Computed properties of Nb2GeO6 (C2/c)

Nb2GeO6 was built from Ta2SnO6 (Cc) by replacing Ta by Nb, then replacing Sn by Ge.

Method
VASP relaxed the cell in r2SCAN, with PBE PAW potentials (O, Ge_d, Nb_sv), a 520 eV cutoff, Gaussian smearing of 0.1 eV. That geometry also served for G0W0@HSE06 (VASP).

Computing times, on virtual CPUs of a shared Intel Xeon server
Method | k-points | One run
r2SCAN (VASP) | 7×7×6 | 5.1 min on 16 CPUs
G0W0@HSE06 (VASP) | 2×2×2 | 29 min on 16 CPUs
evGW0@r2SCAN (VASP) | 2×2×2 | 16 min on 16 CPUs
One run is the wall time to compute the 18-atom cell from scratch, at fixed geometry with those k-points, plus any analysis of its bands, orbitals and charges, which differs between methods.

The G0W0@HSE06 k-mesh misses a band edge, which was reached by a step of 0.15 eV along the r2SCAN bands.

Structure
The crystal is monoclinic (C2/c). Its primitive cell in extended XYZ format, in Å:
18
Lattice="8.402 -2.4427 0.0576 8.402 2.4427 0.0576 -0.0969 0 5.5474" pbc="T T T"
O 9.506 -2.05 1.941
O 9.458 2.05 4.715
O 10.708 -0.212 3.813
O 10.756 0.212 1.04
O 3.645 0.31 0.514
O 3.596 -0.31 3.287
O 13.085 -0.31 2.249
O 13.036 0.31 5.023
O 5.925 0.212 4.497
O 5.973 -0.212 1.723
O 7.224 2.05 0.821
O 7.175 -2.05 3.595
Ge 8.292 -1.542 5.542
Ge 8.341 1.542 2.768
Nb 11.174 -1.255 2.387
Nb 11.126 1.255 5.161
Nb 5.556 1.255 0.376
Nb 5.507 -1.255 3.149

Stability
At 0 K, the machine-learned potential MACE-MPA-0 finds it unstable, with imaginary vibration at the zone centre (down to 57i cm⁻¹).

Properties
Band gap (eV): r2SCAN gives 2.10, G0W0@HSE06 gives 3.47
Formation energy (eV/atom): r2SCAN gives −2.584
Volume per atom (Å³): r2SCAN gives 12.65
Harmonic-mean electron mass (m_e): r2SCAN gives 1.460

In r2SCAN the gap is indirect; the valence edge is mainly O p and Ge s; the conduction edge is mainly Nb d. The self-consistent evGW0@r2SCAN in the program VASP gives a band gap of 3.41 eV.